Relaxed structures from a DFT study of ZnO (P63mc) with Ti on 6.25% of the Zn sites (2.6×10²¹ cm⁻³); periodic array of neutral dopants, at the undoped r2SCAN lattice

They can include metastable forms, forms that only their symmetry keeps from distorting, and reference structures, such as a clean host or a free molecule. Many lattices were held, and may come from another functional.

A doped cell at another concentration (36 O, 1 Ti and 35 Zn atoms, net moment 0.4 μB), relaxed in r2SCAN on the undoped crystal's lattice:
72
Lattice="9.7064 0 0 4.8532 8.406 0 0 0 10.4233" pbc="T T T"
Zn 6.424 1.901 0.013
Zn 9.735 1.901 0.003
Zn 4.86 4.611 0.014
Zn 11.31 4.628 0.004
Zn 8.086 4.672 0.018
Zn 6.526 7.495 0.014
Zn 9.654 7.496 0.014
O 12.955 7.464 1.86
O 3.234 1.869 1.961
O 6.479 1.855 1.973
O 9.7 1.858 1.964
O 4.852 4.674 1.973
O 8.088 4.669 1.984
O 11.329 4.68 1.964
O 6.468 7.471 1.973
O 9.721 7.472 1.974
Zn 1.625 0.939 2.612
Zn 4.843 0.94 2.613
Zn 8.093 0.97 2.641
Zn 3.234 3.727 2.612
Zn 6.474 3.731 2.616
Zn 9.708 3.734 2.607
Zn 4.901 6.511 2.647
Zn 8.094 6.537 2.616
Zn 11.295 6.516 2.642
O 1.616 0.932 4.581
O 4.853 0.934 4.582
O 8.089 0.918 4.593
O 3.236 3.739 4.582
O 6.469 3.733 4.585
O 9.711 3.733 4.578
O 4.846 6.543 4.596
O 8.09 6.541 4.585
O 11.339 6.546 4.593
Zn 3.234 1.869 5.202
Zn 6.463 1.869 5.208
Zn 9.714 1.871 5.208
Zn 4.853 4.66 5.213
Zn 8.091 4.669 5.198
Zn 11.325 4.662 5.208
Zn 6.48 7.477 5.213
Zn 9.702 7.478 5.208
Zn 12.946 7.47 5.246
O 3.233 1.87 7.181
O 6.468 1.868 7.195
O 9.705 1.869 7.195
O 4.853 4.67 7.2
O 8.088 4.671 7.177
O 11.324 4.671 7.195
O 6.471 7.473 7.2
O 9.706 7.476 7.195
O 12.946 7.47 7.249
Zn 1.624 0.94 7.801
Zn 4.842 0.941 7.803
Zn 8.087 0.96 7.757
Zn 3.234 3.728 7.802
Zn 6.48 3.74 7.797
Zn 9.698 3.742 7.795
Zn 4.879 6.524 7.767
Zn 8.09 6.529 7.797
Zn 11.301 6.527 7.757
O 1.601 0.931 9.785
O 4.852 0.934 9.787
O 8.072 0.854 9.819
O 6.478 3.74 9.784
O 9.695 3.743 9.781
O 3.229 3.752 9.786
O 8.089 6.531 9.784
O 4.796 6.571 9.842
O 11.384 6.592 9.819
Zn 3.226 1.873 10.411
Ti 12.949 7.467 10.396

A doped cell (TiZn15O16, net moment 0.9 μB), relaxed in r2SCAN on the undoped crystal's lattice:
{"group": "P3m1", "cell": {"a": 6.471, "c": 10.423}, "sites": [["O", "1b", "1/3", "2/3", 0.4398], ["O", "1b", "1/3", "2/3", 0.9388], ["O", "1c", "2/3", "1/3", 0.1793], ["O", "1c", "2/3", "1/3", 0.6949], ["O", "3d", 0.1664, 0.3329, 0.1893], ["O", "3d", 0.167, 0.334, 0.6896], ["O", "3d", 0.3354, 0.1677, 0.4403], ["O", "3d", 0.3372, 0.1686, 0.9396], ["Ti", "1c", "2/3", "1/3", 0.9937], ["Zn", "1b", "1/3", "2/3", 0.2515], ["Zn", "1b", "1/3", "2/3", 0.748], ["Zn", "1c", "2/3", "1/3", 0.5026], ["Zn", "3d", 0.1671, 0.3342, 0.4987], ["Zn", "3d", 0.1685, 0.337, 0.0019], ["Zn", "3d", 0.3294, 0.1647, 0.7436], ["Zn", "3d", 0.3306, 0.1653, 0.2527]]}
